Orthorhombic ZrPtNiCu from first principles

ZrPtNiCu was built from ScPtNiCu (Pmmm) by replacing Sc by Zr.

Method
The DFT code relaxed the cell in r2SCAN, with the DFT code's soft PAW datasets, plane waves to 500 eV, Gaussian smearing of 0.1 eV. A copy was also relaxed with the hybrid HSE03.

Computing times, on virtual CPUs of a shared AMD EPYC server
Method | k-points | One run
r2SCAN | 11×10×10 | 67 s on 1 CPU
HSE03 | 9×8×8 | 34 s on 4 CPUs
PBEsol+DMFT (w2dynamics) | 12×12×12 | not given
One run is the wall time to compute the 4-atom cell from scratch, at fixed geometry with those k-points, plus any analysis of its bands, orbitals and charges, which differs between methods. DMFT's k-points and times are for primitive cells, which can have fewer atoms, and one run covers its bands and all the iterations of its loop.

A machine-learned potential finds that this structure, once disturbed, distorts and gains at least 6 meV per atom. The properties listed below are for a state with no moment on Ni. The plasma energy is the unscreened one, from the bands' slopes on the Fermi surface, which was sampled on a fine grid of its own, and not on the k-mesh. It is not the plasmon's energy, which is shifted by transitions between bands. Among metals that have been measured, Drude fits to optical data mostly come within 10% of such values for simple and noble metals. They are up to about 40% lower for transition metals and their compounds, and lower still for strongly correlated ones. The mean over directions is a root mean square. Spin-orbit coupling can matter with Pt: in tests on metals with 5d elements, it lowered the plasma energy by 5% typically and 17% at most. The product ρλ of resistivity and mean free path follows from the Fermi surface alone, which was sampled on a fine grid of its own, and not on the k-mesh. It assumes one mean free path λ for all electrons, and gives neither ρ nor λ by itself. The smaller it is, the less resistivity a thin film's or wire's surfaces add. As a guide to real films it is rough: among metals that have been measured, fits to resistivity against thickness match it for some, and are larger for most, at times tenfold. The mean over directions is a harmonic one. Spin-orbit coupling can matter with Pt: in tests on W and Pt, it raised ρλ by 10 to 25%. HSE03 tends to make a metal's bands too wide and its moments too large, so a GGA is often nearer to measurement. HSE03 is the screened hybrid HSE with about the range that was first printed for it, which is shorter than HSE06's.

Structure
The crystal is orthorhombic (Pmmm). Its primitive cell in POSCAR format:
ZrPtNiCu
1.0
3.8028 0 0
0 3.7954 0
0 0 4.0477
Zr Ni Cu Pt
1 1 1 1
Direct
0 0 0
0.5 0.5 0
0 0.5 0.5
0.5 0 0.5

Properties
Property | Method and value
Formation energy (eV/atom) | r2SCAN gives −0.475
Volume per atom (Å³) | r2SCAN gives 14.61, HSE03 gives 14.65
Drude plasma energy (mean over directions), in eV | r2SCAN gives 4.27
Resistivity times mean free path, ρλ (mean over directions), in 10⁻¹⁶ Ω m² | r2SCAN gives 11.2

It has no band gap in r2SCAN. It has none in HSE03 either. Dynamical mean-field theory (PBEsol+DMFT in w2dynamics; U = 8.5 eV and J = 0.93 eV on Ni d) describes the paramagnet at 600 K. Such results depend on U and J. The paramagnet is a Fermi liquid. It has a mass enhancement of 1.1 and no large unscreened d moment.

Stability
At 0 K, PBEsol in a DFT program finds no imaginary vibration at the zone centre.